Relaxed structures: In3Ga5Se5S3

Biaxial strain was applied to In3Ga5Se5S3 in the (0001) plane. Positive strain is tensile. Indices refer to the conventional cell of the ordered crystal (P3m1). The atoms and the rest of the lattice relaxed, so that the only stress is the imposed one.

In3Ga5Se5S3 (P3m1), relaxed in rev-vdW-DF2 (VASP):
{"group": "P3m1", "cell": {"a": 3.824, "c": 32.201}, "sites": [["Ga", "1a", 0, 0, 0.2077], ["Ga", "1a", 0, 0, 0.2839], ["Ga", "1b", "1/3", "2/3", 0.0371], ["Ga", "1b", "1/3", "2/3", 0.4547], ["Ga", "1b", "1/3", "2/3", 0.9607], ["In", "1a", 0, 0, 0.713], ["In", "1a", 0, 0, 0.8], ["In", "1b", "1/3", "2/3", 0.5363], ["S", "1a", 0, 0, 0.9302], ["S", "1c", "2/3", "1/3", 0.6748], ["S", "1c", "2/3", "1/3", 0.8382], ["Se", "1a", 0, 0, 0.0732], ["Se", "1a", 0, 0, 0.4183], ["Se", "1a", 0, 0, 0.5801], ["Se", "1c", "2/3", "1/3", 0.1716], ["Se", "1c", "2/3", "1/3", 0.3201]]}

In3Ga5Se5S3 (P3m1), -1.5% biaxial strain in the (0001) plane, relaxed in r2SCAN+D3(BJ) (VASP):
{"group": "P3m1", "cell": {"a": 3.734, "c": 32.614}, "sites": [["Ga", "1a", 0, 0, 0.2087], ["Ga", "1a", 0, 0, 0.2832], ["Ga", "1b", "1/3", "2/3", 0.0366], ["Ga", "1b", "1/3", "2/3", 0.4553], ["Ga", "1b", "1/3", "2/3", 0.9619], ["In", "1a", 0, 0, 0.7137], ["In", "1a", 0, 0, 0.799], ["In", "1b", "1/3", "2/3", 0.5352], ["S", "1a", 0, 0, 0.9314], ["S", "1c", "2/3", "1/3", 0.6755], ["S", "1c", "2/3", "1/3", 0.8373], ["Se", "1a", 0, 0, 0.0723], ["Se", "1a", 0, 0, 0.4194], ["Se", "1a", 0, 0, 0.5788], ["Se", "1c", "2/3", "1/3", 0.173], ["Se", "1c", "2/3", "1/3", 0.3189]]}

In3Ga5Se5S3 (P3m1), -1.5% biaxial strain in the (0001) plane, relaxed in rev-vdW-DF2 (VASP):
{"group": "P3m1", "cell": {"a": 3.766, "c": 32.532}, "sites": [["Ga", "1a", 0, 0, 0.2082], ["Ga", "1a", 0, 0, 0.2835], ["Ga", "1b", "1/3", "2/3", 0.0367], ["Ga", "1b", "1/3", "2/3", 0.4552], ["Ga", "1b", "1/3", "2/3", 0.9612], ["In", "1a", 0, 0, 0.7134], ["In", "1a", 0, 0, 0.7994], ["In", "1b", "1/3", "2/3", 0.5359], ["S", "1a", 0, 0, 0.9301], ["S", "1c", "2/3", "1/3", 0.6745], ["S", "1c", "2/3", "1/3", 0.8382], ["Se", "1a", 0, 0, 0.0732], ["Se", "1a", 0, 0, 0.4185], ["Se", "1a", 0, 0, 0.5803], ["Se", "1c", "2/3", "1/3", 0.1716], ["Se", "1c", "2/3", "1/3", 0.3201]]}

In3Ga5Se5S3 (P3m1), -0.75% biaxial strain in the (0001) plane, relaxed in r2SCAN+D3(BJ) (VASP):
{"group": "P3m1", "cell": {"a": 3.762, "c": 32.456}, "sites": [["Ga", "1a", 0, 0, 0.2084], ["Ga", "1a", 0, 0, 0.2833], ["Ga", "1b", "1/3", "2/3", 0.037], ["Ga", "1b", "1/3", "2/3", 0.4549], ["Ga", "1b", "1/3", "2/3", 0.962], ["In", "1a", 0, 0, 0.7134], ["In", "1a", 0, 0, 0.7992], ["In", "1b", "1/3", "2/3", 0.5352], ["S", "1a", 0, 0, 0.9318], ["S", "1c", "2/3", "1/3", 0.6755], ["S", "1c", "2/3", "1/3", 0.8372], ["Se", "1a", 0, 0, 0.0725], ["Se", "1a", 0, 0, 0.4192], ["Se", "1a", 0, 0, 0.5786], ["Se", "1c", "2/3", "1/3", 0.173], ["Se", "1c", "2/3", "1/3", 0.3188]]}

In3Ga5Se5S3 (P3m1), -0.75% biaxial strain in the (0001) plane, relaxed in rev-vdW-DF2 (VASP):
{"group": "P3m1", "cell": {"a": 3.795, "c": 32.367}, "sites": [["Ga", "1a", 0, 0, 0.208], ["Ga", "1a", 0, 0, 0.2837], ["Ga", "1b", "1/3", "2/3", 0.0369], ["Ga", "1b", "1/3", "2/3", 0.4549], ["Ga", "1b", "1/3", "2/3", 0.961], ["In", "1a", 0, 0, 0.7132], ["In", "1a", 0, 0, 0.7997], ["In", "1b", "1/3", "2/3", 0.5361], ["S", "1a", 0, 0, 0.9301], ["S", "1c", "2/3", "1/3", 0.6747], ["S", "1c", "2/3", "1/3", 0.8382], ["Se", "1a", 0, 0, 0.0732], ["Se", "1a", 0, 0, 0.4183], ["Se", "1a", 0, 0, 0.5801], ["Se", "1c", "2/3", "1/3", 0.1716], ["Se", "1c", "2/3", "1/3", 0.3201]]}

In3Ga5Se5S3 (P3m1), +0.75% biaxial strain in the (0001) plane, relaxed in r2SCAN+D3(BJ) (VASP):
{"group": "P3m1", "cell": {"a": 3.819, "c": 32.146}, "sites": [["Ga", "1a", 0, 0, 0.2078], ["Ga", "1a", 0, 0, 0.2834], ["Ga", "1b", "1/3", "2/3", 0.037], ["Ga", "1b", "1/3", "2/3", 0.4549], ["Ga", "1b", "1/3", "2/3", 0.9612], ["In", "1a", 0, 0, 0.7133], ["In", "1a", 0, 0, 0.8], ["In", "1b", "1/3", "2/3", 0.5361], ["S", "1a", 0, 0, 0.9316], ["S", "1c", "2/3", "1/3", 0.676], ["S", "1c", "2/3", "1/3", 0.8372], ["Se", "1a", 0, 0, 0.072], ["Se", "1a", 0, 0, 0.4196], ["Se", "1a", 0, 0, 0.5788], ["Se", "1c", "2/3", "1/3", 0.1728], ["Se", "1c", "2/3", "1/3", 0.3185]]}

In3Ga5Se5S3 (P3m1), +0.75% biaxial strain in the (0001) plane, relaxed in rev-vdW-DF2 (VASP):
{"group": "P3m1", "cell": {"a": 3.852, "c": 32.036}, "sites": [["Ga", "1a", 0, 0, 0.2074], ["Ga", "1a", 0, 0, 0.2841], ["Ga", "1b", "1/3", "2/3", 0.0373], ["Ga", "1b", "1/3", "2/3", 0.4546], ["Ga", "1b", "1/3", "2/3", 0.9605], ["In", "1a", 0, 0, 0.7128], ["In", "1a", 0, 0, 0.8003], ["In", "1b", "1/3", "2/3", 0.5366], ["S", "1a", 0, 0, 0.9302], ["S", "1c", "2/3", "1/3", 0.6749], ["S", "1c", "2/3", "1/3", 0.8382], ["Se", "1a", 0, 0, 0.0732], ["Se", "1a", 0, 0, 0.4183], ["Se", "1a", 0, 0, 0.5801], ["Se", "1c", "2/3", "1/3", 0.1715], ["Se", "1c", "2/3", "1/3", 0.32]]}

In3Ga5Se5S3 (P3m1), +1.5% biaxial strain in the (0001) plane, relaxed in r2SCAN+D3(BJ) (VASP):
{"group": "P3m1", "cell": {"a": 3.847, "c": 31.995}, "sites": [["Ga", "1a", 0, 0, 0.2075], ["Ga", "1a", 0, 0, 0.2835], ["Ga", "1b", "1/3", "2/3", 0.0372], ["Ga", "1b", "1/3", "2/3", 0.4549], ["Ga", "1b", "1/3", "2/3", 0.961], ["In", "1a", 0, 0, 0.713], ["In", "1a", 0, 0, 0.8001], ["In", "1b", "1/3", "2/3", 0.5364], ["S", "1a", 0, 0, 0.9317], ["S", "1c", "2/3", "1/3", 0.6761], ["S", "1c", "2/3", "1/3", 0.837], ["Se", "1a", 0, 0, 0.0719], ["Se", "1a", 0, 0, 0.4198], ["Se", "1a", 0, 0, 0.5789], ["Se", "1c", "2/3", "1/3", 0.1727], ["Se", "1c", "2/3", "1/3", 0.3183]]}

In3Ga5Se5S3 (P3m1), +1.5% biaxial strain in the (0001) plane, relaxed in rev-vdW-DF2 (VASP):
{"group": "P3m1", "cell": {"a": 3.881, "c": 31.868}, "sites": [["Ga", "1a", 0, 0, 0.2072], ["Ga", "1a", 0, 0, 0.2843], ["Ga", "1b", "1/3", "2/3", 0.0374], ["Ga", "1b", "1/3", "2/3", 0.4545], ["Ga", "1b", "1/3", "2/3", 0.9602], ["In", "1a", 0, 0, 0.7125], ["In", "1a", 0, 0, 0.8005], ["In", "1b", "1/3", "2/3", 0.537], ["S", "1a", 0, 0, 0.9303], ["S", "1c", "2/3", "1/3", 0.6748], ["S", "1c", "2/3", "1/3", 0.838], ["Se", "1a", 0, 0, 0.0731], ["Se", "1a", 0, 0, 0.4184], ["Se", "1a", 0, 0, 0.5802], ["Se", "1c", "2/3", "1/3", 0.1715], ["Se", "1c", "2/3", "1/3", 0.32]]}

In3Ga5Se5S3 (P3m1), +1.5% biaxial strain in the (0001) plane, other dimensions held, relaxed in r2SCAN+D3(BJ) (VASP):
{"group": "P3m1", "cell": {"a": 3.847, "c": 32.304}, "sites": [["Ga", "1a", 0, 0, 0.2082], ["Ga", "1a", 0, 0, 0.2836], ["Ga", "1b", "1/3", "2/3", 0.0366], ["Ga", "1b", "1/3", "2/3", 0.4552], ["Ga", "1b", "1/3", "2/3", 0.961], ["In", "1a", 0, 0, 0.7133], ["In", "1a", 0, 0, 0.7997], ["In", "1b", "1/3", "2/3", 0.5361], ["S", "1a", 0, 0, 0.9319], ["S", "1c", "2/3", "1/3", 0.6767], ["S", "1c", "2/3", "1/3", 0.8363], ["Se", "1a", 0, 0, 0.0711], ["Se", "1a", 0, 0, 0.4204], ["Se", "1a", 0, 0, 0.5782], ["Se", "1c", "2/3", "1/3", 0.1736], ["Se", "1c", "2/3", "1/3", 0.3181]]}

In3Ga5Se5S3 (P3m1), +1.5% biaxial strain in the (0001) plane, other dimensions held, relaxed in rev-vdW-DF2 (VASP):
{"group": "P3m1", "cell": {"a": 3.881, "c": 32.2}, "sites": [["Ga", "1a", 0, 0, 0.2076], ["Ga", "1a", 0, 0, 0.284], ["Ga", "1b", "1/3", "2/3", 0.0371], ["Ga", "1b", "1/3", "2/3", 0.4549], ["Ga", "1b", "1/3", "2/3", 0.9605], ["In", "1a", 0, 0, 0.7128], ["In", "1a", 0, 0, 0.8], ["In", "1b", "1/3", "2/3", 0.5367], ["S", "1a", 0, 0, 0.9308], ["S", "1c", "2/3", "1/3", 0.6754], ["S", "1c", "2/3", "1/3", 0.8373], ["Se", "1a", 0, 0, 0.0725], ["Se", "1a", 0, 0, 0.4192], ["Se", "1a", 0, 0, 0.5796], ["Se", "1c", "2/3", "1/3", 0.1722], ["Se", "1c", "2/3", "1/3", 0.3195]]}
